Relaxed structures: NaLi2H3

In NaLi2H3, one Na atom in 9 was replaced by Mg, K or Ca. All runs used one cell of 54 atoms, in which the atoms and the lattice relaxed.

NaLi2H3 (P-3m1), relaxed in PBEsol (GPAW):
{"group": "P-3m1", "cell": {"a": 3.035, "c": 7.446}, "sites": [["H", "1b", 0, 0, 0.5], ["H", "2d", "1/3", "2/3", 0.8042], ["Li", "2d", "1/3", "2/3", 0.3472], ["Na", "1a", 0, 0, 0]]}

Mg substituting for Na in NaLi2H3 (P-3m1), 1 in 9, relaxed in PBEsol (GPAW):
{"group": "R-3m", "cell": {"a": 9.13, "c": 22.208}, "sites": [["H", "3b", 0, 0, 0.5], ["H", "6c", 0, 0, 0.1643], ["H", "18g", 0, 0.3307, 0.5], ["H", "18h", 0.0996, 0.1991, 0.0567], ["H", "18h", 0.1096, 0.2192, 0.3988], ["H", "18h", 0.1097, 0.5549, 0.399], ["Li", "18h", 0.1077, 0.2154, 0.5501], ["Li", "18h", 0.1099, 0.555, 0.8831], ["Li", "18h", 0.1106, 0.5553, 0.5518], ["Mg", "3a", 0, 0, 0], ["Na", "6c", 0, 0, 0.3317], ["Na", "18f", 0, 0.3359, 0]]}

K substituting for Na in NaLi2H3 (P-3m1), 1 in 9, relaxed in PBEsol (GPAW):
{"group": "R-3m", "cell": {"a": 9.183, "c": 22.574}, "sites": [["H", "3b", 0, 0, 0.5], ["H", "6c", 0, 0, 0.1669], ["H", "18g", 0, 0.3347, 0.5], ["H", "18h", 0.0962, 0.5481, 0.7359], ["H", "18h", 0.1096, 0.5548, 0.3978], ["H", "18h", 0.1106, 0.5553, 0.0653], ["K", "3a", 0, 0, 0], ["Li", "18h", 0.1076, 0.5538, 0.549], ["Li", "18h", 0.1095, 0.5548, 0.8842], ["Li", "18h", 0.111, 0.2219, 0.551], ["Na", "6c", 0, 0, 0.3341], ["Na", "18f", 0, 0.3367, 0]]}

Ca substituting for Na in NaLi2H3 (P-3m1), 1 in 9, spin-polarized, relaxed in PBEsol (GPAW):
{"group": "R-3m", "cell": {"a": 9.206, "c": 22.333}, "sites": [["Ca", "3a", 0, 0, 0], ["H", "3b", 0, 0, 0.5], ["H", "6c", 0, 0, 0.1648], ["H", "18g", 0, 0.3337, 0.5], ["H", "18h", 0.11, 0.22, 0.7324], ["H", "18h", 0.1103, 0.2207, 0.399], ["H", "18h", 0.111, 0.2219, 0.0639], ["Li", "18h", 0.105, 0.5525, 0.5505], ["Li", "18h", 0.1099, 0.2199, 0.2173], ["Li", "18h", 0.1105, 0.221, 0.5511], ["Na", "6c", 0, 0, 0.3331], ["Na", "18f", 0, 0.3386, 0]]}
